Trigonal CuBiBr4 from first principles

CuBiBr4 was derived from CuSbF4 (R-3m; itself made from HgF2 by substitution) by replacing Sb by Bi, then replacing F by Br.

Method
We optimised the atoms and lattice with plane-wave r2SCAN in VASP, keeping the symmetry. We then ran the hybrid PBEsol0 (VASP) on the result. For comparison we relaxed it with PBE (VASP).

Computing times, on virtual CPUs of a shared server
Method | k-points | One run
r2SCAN (VASP) | 6×6×6 | not given
r2SCAN (GPAW) | 6×6×6 | 2.9 min on 4 CPUs
PBE (VASP) | 6×6×6 | not given
MS2 (VASP) | 6×6×6 | not given
PBEsol0 (VASP) | 3×3×3 | not given
One run is the wall time to compute the 6-atom cell from scratch, at fixed geometry with those k-points, plus any analysis of its bands, orbitals and charges, which differs between methods.

The cell's proportions changed by 30% as it relaxed. A machine-learned potential finds that this structure, once disturbed, distorts and gains at least 205 meV per atom. Spin-orbit coupling is left out of the properties listed below, though the crystal holds Bi. The formation energy's elemental references include the Br2 molecule.

Structure
The crystal is trigonal (R-3m). Its primitive cell in JSON:
{"lattice_angstrom": [[-2.8109, 4.8686, 0.0], [2.8109, 4.8686, 0.0], [-2.8109, -1.6229, -6.2834]], "species": ["Br", "Br", "Br", "Br", "Cu", "Bi"], "fractional": [[0.1248, 0.7505, 0.6257], [0.3553, 0.2893, 0.934], [0.6447, 0.7107, 0.066], [0.8752, 0.2495, 0.3743], [0.0, 0.0, 0.0], [0.5, 0.0, 0.5]]}

Properties
Band gap (eV): r2SCAN gives 0.84, PBEsol0 gives 2.24, PBE gives 0.73
Formation energy (eV/atom): r2SCAN gives −0.532, PBE gives −0.425
Volume per atom (Å³): r2SCAN gives 28.66, PBE gives 29.85
Harmonic-mean hole mass (m_e): r2SCAN gives 1.38, PBE gives 1.19

In r2SCAN the gap is nearly direct; the valence edge is mainly Cu d and Br p; the conduction edge is mainly Bi p and Br p. With 8×8×8 k-points in place of 6×6×6, r2SCAN gives a harmonic-mean hole mass of 1.58 m_e.

Stability
At 0 K, the machine-learned potential PET-MAD-S 1.6 finds it unstable against strain.